Relaxed structures: InGaSeTe

In InGaSeTe, every In atom was replaced by Hg or Tl. Each began in the structure of InGaSeTe, and the atoms and the lattice relaxed within its symmetry.

HgGaSeTe (C2), held on the lattice of InGaSeTe, relaxed in PBE (VASP):
{"group": "C2", "cell": {"a": 10.709, "b": 8.463, "c": 6.772, "beta": 127.75}, "sites": [["Ga", "2a", 0, 0.4558, 0], ["Ga", "2a", 0, 0.8968, 0], ["Hg", "2b", 0, 0.2329, 0.5], ["Hg", "2b", 0, 0.6164, 0.5], ["Se", "4c", 0.1732, 0.6225, 0.3671], ["Te", "4c", 0.1979, 0.2765, 0.9927]]}
